Relaxed structures: TiNb3C2N2

In TiNb3C2N2, one C atom in 8 (next to 3 Nb and 3 Ti) was replaced by O or Se. All runs used one cell of 32 atoms, in which the atoms and the lattice relaxed.

TiNb3C2N2 (R3m), relaxed in r2SCAN+D3(BJ):
{"group": "R3m", "cell": {"a": 3.103, "c": 30.603}, "sites": [["C", "3a", 0, 0, 0.2476], ["C", "3a", 0, 0, 0.7508], ["N", "3a", 0, 0, 0.5013], ["N", "3a", 0, 0, 0.9996], ["Nb", "3a", 0, 0, 0.124], ["Nb", "3a", 0, 0, 0.378], ["Nb", "3a", 0, 0, 0.6217], ["Ti", "3a", 0, 0, 0.8769]]}

TiNb3C2N2 (R3m), relaxed in HSE06:
{"group": "R3m", "cell": {"a": 3.094, "c": 30.547}, "sites": [["C", "3a", 0, 0, 0.2475], ["C", "3a", 0, 0, 0.7508], ["N", "3a", 0, 0, 0.5013], ["N", "3a", 0, 0, 0.9996], ["Nb", "3a", 0, 0, 0.1238], ["Nb", "3a", 0, 0, 0.3781], ["Nb", "3a", 0, 0, 0.6218], ["Ti", "3a", 0, 0, 0.8771]]}

TiNb3C2N2 (R3m), relaxed in HSE12s:
{"group": "R3m", "cell": {"a": 3.087, "c": 30.48}, "sites": [["C", "3a", 0, 0, 0.2475], ["C", "3a", 0, 0, 0.7508], ["N", "3a", 0, 0, 0.5014], ["N", "3a", 0, 0, 0.9996], ["Nb", "3a", 0, 0, 0.1238], ["Nb", "3a", 0, 0, 0.378], ["Nb", "3a", 0, 0, 0.6219], ["Ti", "3a", 0, 0, 0.877]]}

O substituting for C (next to 3 Nb and 3 Ti) in TiNb3C2N2 (R3m), 1 in 8, relaxed in r2SCAN:
{"group": "R3m", "cell": {"a": 6.239, "c": 30.611}, "sites": [["C", "3a", 0, 0, 0.249], ["C", "9b", 0.1669, 0.3337, 0.5826], ["C", "9b", 0.1676, 0.3351, 0.0865], ["N", "3a", 0, 0, 0.4978], ["N", "3a", 0, 0, 0.9988], ["N", "9b", 0.0033, 0.5017, 0.498], ["N", "9b", 0.1686, 0.3371, 0.3347], ["Nb", "3a", 0, 0, 0.378], ["Nb", "3a", 0, 0, 0.6221], ["Nb", "3a", 0, 0, 0.876], ["Nb", "9b", 0.0031, 0.5016, 0.8761], ["Nb", "9b", 0.1691, 0.3382, 0.9553], ["Nb", "9b", 0.1795, 0.359, 0.7108], ["O", "3a", 0, 0, 0.7517], ["Ti", "3a", 0, 0, 0.1241], ["Ti", "9b", 0.0165, 0.5083, 0.1236]]}

O substituting for C (next to 3 Nb and 3 Ti) in TiNb3C2N2 (R3m), 1 in 8, relaxed in PBEsol:
{"group": "R3m", "cell": {"a": 6.195, "c": 30.359}, "sites": [["C", "3a", 0, 0, 0.2493], ["C", "9b", 0.1668, 0.3337, 0.5826], ["C", "9b", 0.1673, 0.3346, 0.0862], ["N", "3a", 0, 0, 0.498], ["N", "3a", 0, 0, 0.9992], ["N", "9b", 0.0039, 0.502, 0.4978], ["N", "9b", 0.1691, 0.3381, 0.3347], ["Nb", "3a", 0, 0, 0.3776], ["Nb", "3a", 0, 0, 0.6225], ["Nb", "3a", 0, 0, 0.8756], ["Nb", "9b", 0.0034, 0.5017, 0.8753], ["Nb", "9b", 0.1688, 0.3376, 0.9563], ["Nb", "9b", 0.178, 0.356, 0.7103], ["O", "3a", 0, 0, 0.7512], ["Ti", "3a", 0, 0, 0.1242], ["Ti", "9b", 0.0163, 0.5081, 0.1243]]}

O substituting for C (next to 3 Nb and 3 Ti) in TiNb3C2N2 (R3m), 1 in 8, relaxed in r2SCAN+D3(BJ):
{"group": "R3m", "cell": {"a": 6.215, "c": 30.492}, "sites": [["C", "3a", 0, 0, 0.2491], ["C", "9b", 0.1669, 0.3337, 0.5826], ["C", "9b", 0.1676, 0.3351, 0.0865], ["N", "3a", 0, 0, 0.4978], ["N", "3a", 0, 0, 0.9988], ["N", "9b", 0.0036, 0.5018, 0.4979], ["N", "9b", 0.1687, 0.3373, 0.3347], ["Nb", "3a", 0, 0, 0.378], ["Nb", "3a", 0, 0, 0.6221], ["Nb", "3a", 0, 0, 0.8759], ["Nb", "9b", 0.0034, 0.5017, 0.8759], ["Nb", "9b", 0.1692, 0.3383, 0.9554], ["Nb", "9b", 0.1792, 0.3585, 0.7108], ["O", "3a", 0, 0, 0.7518], ["Ti", "3a", 0, 0, 0.1241], ["Ti", "9b", 0.0161, 0.508, 0.1236]]}

O substituting for C (next to 3 Nb and 3 Ti) in TiNb3C2N2 (R3m), 1 in 8, relaxed in HSE06:
{"group": "R3m", "cell": {"a": 6.199, "c": 30.435}, "sites": [["C", "3a", 0, 0, 0.2492], ["C", "9b", 0.1669, 0.3338, 0.5826], ["C", "9b", 0.1674, 0.3347, 0.0867], ["N", "3a", 0, 0, 0.4976], ["N", "3a", 0, 0, 0.9985], ["N", "9b", 0.0033, 0.5016, 0.4979], ["N", "9b", 0.1686, 0.3372, 0.3346], ["Nb", "3a", 0, 0, 0.3781], ["Nb", "3a", 0, 0, 0.622], ["Nb", "3a", 0, 0, 0.8761], ["Nb", "9b", 0.0039, 0.502, 0.8763], ["Nb", "9b", 0.1693, 0.3385, 0.9553], ["Nb", "9b", 0.1798, 0.3595, 0.7108], ["O", "3a", 0, 0, 0.752], ["Ti", "3a", 0, 0, 0.1242], ["Ti", "9b", 0.0167, 0.5084, 0.1233]]}

O substituting for C (next to 3 Nb and 3 Ti) in TiNb3C2N2 (R3m), 1 in 8, relaxed in HSE12s:
{"group": "R3m", "cell": {"a": 6.182, "c": 30.383}, "sites": [["C", "3a", 0, 0, 0.2492], ["C", "9b", 0.1669, 0.3338, 0.5826], ["C", "9b", 0.1673, 0.3347, 0.0868], ["N", "3a", 0, 0, 0.4975], ["N", "3a", 0, 0, 0.9983], ["N", "9b", 0.0035, 0.5017, 0.4978], ["N", "9b", 0.1686, 0.3372, 0.3345], ["Nb", "3a", 0, 0, 0.3781], ["Nb", "3a", 0, 0, 0.6221], ["Nb", "3a", 0, 0, 0.8761], ["Nb", "9b", 0.0033, 0.5016, 0.8763], ["Nb", "9b", 0.1689, 0.3377, 0.9554], ["Nb", "9b", 0.18, 0.36, 0.7106], ["O", "3a", 0, 0, 0.7522], ["Ti", "3a", 0, 0, 0.1243], ["Ti", "9b", 0.0164, 0.5082, 0.1234]]}

Se substituting for C (next to 3 Nb and 3 Ti) in TiNb3C2N2 (R3m), 1 in 8, relaxed in r2SCAN:
{"group": "R3m", "cell": {"a": 6.318, "c": 31.045}, "sites": [["C", "3a", 0, 0, 0.249], ["C", "9b", 0.1667, 0.3334, 0.5827], ["C", "9b", 0.1672, 0.3344, 0.0864], ["N", "3a", 0, 0, 0.5019], ["N", "3a", 0, 0, 0.9921], ["N", "9b", 0.002, 0.501, 0.9999], ["N", "9b", 0.167, 0.3341, 0.8328], ["Nb", "3a", 0, 0, 0.3794], ["Nb", "3a", 0, 0, 0.622], ["Nb", "3a", 0, 0, 0.8767], ["Nb", "9b", 0.0048, 0.5024, 0.8764], ["Nb", "9b", 0.1704, 0.3407, 0.9549], ["Nb", "9b", 0.1905, 0.381, 0.7068], ["Se", "3a", 0, 0, 0.7511], ["Ti", "3a", 0, 0, 0.1234], ["Ti", "9b", 0.0362, 0.5181, 0.1283]]}

Se substituting for C (next to 3 Nb and 3 Ti) in TiNb3C2N2 (R3m), 1 in 8, relaxed in PBEsol:
{"group": "R3m", "cell": {"a": 6.268, "c": 30.804}, "sites": [["C", "3a", 0, 0, 0.2488], ["C", "9b", 0.1668, 0.3336, 0.5829], ["C", "9b", 0.1669, 0.3339, 0.0859], ["N", "3a", 0, 0, 0.5023], ["N", "3a", 0, 0, 0.9922], ["N", "9b", 0.0001, 0.5001, 0.0004], ["N", "9b", 0.0004, 0.5002, 0.499], ["Nb", "3a", 0, 0, 0.3792], ["Nb", "3a", 0, 0, 0.6225], ["Nb", "3a", 0, 0, 0.8763], ["Nb", "9b", 0.0005, 0.5002, 0.8755], ["Nb", "9b", 0.1695, 0.3391, 0.9559], ["Nb", "9b", 0.1884, 0.3768, 0.7058], ["Se", "3a", 0, 0, 0.7516], ["Ti", "3a", 0, 0, 0.1231], ["Ti", "9b", 0.0357, 0.5179, 0.1294]]}

Se substituting for C (next to 3 Nb and 3 Ti) in TiNb3C2N2 (R3m), 1 in 8, relaxed in r2SCAN+D3(BJ):
{"group": "R3m", "cell": {"a": 6.292, "c": 30.926}, "sites": [["C", "3a", 0, 0, 0.7512], ["C", "9b", 0.0002, 0.5001, 0.7506], ["C", "9b", 0.0011, 0.5005, 0.2469], ["N", "3a", 0, 0, 0.008], ["N", "3a", 0, 0, 0.4981], ["N", "9b", 0.0004, 0.5002, 0.5007], ["N", "9b", 0.1676, 0.3351, 0.3333], ["Nb", "3a", 0, 0, 0.1235], ["Nb", "3a", 0, 0, 0.3778], ["Nb", "3a", 0, 0, 0.6206], ["Nb", "9b", 0.0074, 0.5037, 0.3783], ["Nb", "9b", 0.0471, 0.5235, 0.6266], ["Nb", "9b", 0.1685, 0.337, 0.4571], ["Se", "3a", 0, 0, 0.2489], ["Ti", "3a", 0, 0, 0.8766], ["Ti", "9b", 0.1845, 0.3689, 0.2049]]}

Se substituting for C (next to 3 Nb and 3 Ti) in TiNb3C2N2 (R3m), 1 in 8, relaxed in HSE06:
{"group": "R3m", "cell": {"a": 6.28, "c": 30.831}, "sites": [["C", "3a", 0, 0, 0.7509], ["C", "9b", 0.0001, 0.5, 0.2467], ["C", "9b", 0.0005, 0.5003, 0.7506], ["N", "3a", 0, 0, 0.0081], ["N", "3a", 0, 0, 0.4986], ["N", "9b", 0.0006, 0.5003, 0.5006], ["N", "9b", 0.1678, 0.3356, 0.3334], ["Nb", "3a", 0, 0, 0.1233], ["Nb", "3a", 0, 0, 0.378], ["Nb", "3a", 0, 0, 0.6204], ["Nb", "9b", 0.0079, 0.504, 0.3785], ["Nb", "9b", 0.0484, 0.5242, 0.6265], ["Nb", "9b", 0.1692, 0.3385, 0.4566], ["Se", "3a", 0, 0, 0.2492], ["Ti", "3a", 0, 0, 0.8764], ["Ti", "9b", 0.1847, 0.3695, 0.2055]]}

Se substituting for C (next to 3 Nb and 3 Ti) in TiNb3C2N2 (R3m), 1 in 8, relaxed in HSE12s:
{"group": "R3m", "cell": {"a": 6.265, "c": 30.773}, "sites": [["C", "3a", 0, 0, 0.2492], ["C", "9b", 0.1669, 0.3337, 0.5827], ["C", "9b", 0.167, 0.334, 0.0868], ["N", "3a", 0, 0, 0.5011], ["N", "3a", 0, 0, 0.9919], ["N", "9b", 0.0022, 0.5011, 0.9999], ["N", "9b", 0.1668, 0.3336, 0.8325], ["Nb", "3a", 0, 0, 0.3794], ["Nb", "3a", 0, 0, 0.6221], ["Nb", "3a", 0, 0, 0.8766], ["Nb", "9b", 0.0054, 0.5027, 0.8767], ["Nb", "9b", 0.1703, 0.3406, 0.9548], ["Nb", "9b", 0.191, 0.3819, 0.7069], ["Se", "3a", 0, 0, 0.7507], ["Ti", "3a", 0, 0, 0.1238], ["Ti", "9b", 0.0351, 0.5175, 0.128]]}
